Orthorhombic YTiAu6 from first principles

The starting structure is a calculated one from the Open Quantum Materials Database.

Method
Our DFT code relaxed the cell in r2SCAN, with our DFT code's soft PAW datasets, plane waves to 500 eV, Gaussian smearing of 0.1 eV. That geometry also served for the hybrid HSE06 (our DFT code). A copy was also relaxed with PBEsol (our DFT code).

Computing times, on virtual CPUs of a shared AMD EPYC server
Method | k-points | One run
r2SCAN (our DFT code) | 8×6×8 | 2.7 min on 1 CPU
r2SCAN (GPAW) | 8×6×8 | not given
PBEsol (our DFT code) | 8×6×8 | 2.2 min on 1 CPU
r2SCAN+SOC (our DFT code) | 8×6×8 | 3.6 min on 4 CPUs
mBEEF (VASP) | 8×6×8 | not given
HSE06 (our DFT code) | 7×5×7 | 2.9 min on 6 CPUs
One run is the wall time to compute the 8-atom cell from scratch, at fixed geometry with those k-points, plus any analysis of its bands, orbitals and charges, which differs between methods.

HSE06 tends to make a metal's bands too wide and its moments too large, so a GGA is often nearer to measurement. The density of states is a broadened average over interpolated bands, and can be 20% or more from the value at the Fermi level itself.

Structure
data_YTiAu6
_symmetry_space_group_name_H-M 'Pmm2'
_symmetry_Int_Tables_number 25
_cell_length_a 4.817
_cell_length_b 6.151
_cell_length_c 4.952
_cell_angle_alpha 90
_cell_angle_beta 90
_cell_angle_gamma 90
loop_
_atom_site_label
_atom_site_fract_x
_atom_site_fract_y
_atom_site_fract_z
Ti1 0.5 0.5 0.3181
Y1 0 0 0.9988
Au1 0 0.5 0.012
Au2 0.5 0 0.3458
Au3 0 0.2689 0.4971
Au4 0.5 0.2662 0.8293

Stability
At 0 K, PBEsol finds no imaginary vibration at the zone centre, though the machine-learned potential SevenNet-l3i5 finds it unstable, with imaginary vibration in a supercell of 64 atoms (down to 29i cm⁻¹).

Properties
Formation energy (eV/atom): r2SCAN gives −0.549, PBEsol gives −0.542
Volume per atom (Å³): r2SCAN gives 18.34, PBEsol gives 17.80
Bulk modulus (GPa): PBEsol gives 146
Density of states at E_F (states/eV per atom): r2SCAN gives 0.49, HSE06 gives 0.36, PBEsol gives 0.51
Shear modulus (GPa): PBEsol gives 45
Debye temperature from elasticity (K): PBEsol gives 219

It has no band gap in r2SCAN. It has none in HSE06 either. The machine-learned potential SevenNet-l3i5 disagrees on the shear modulus, giving 20 GPa.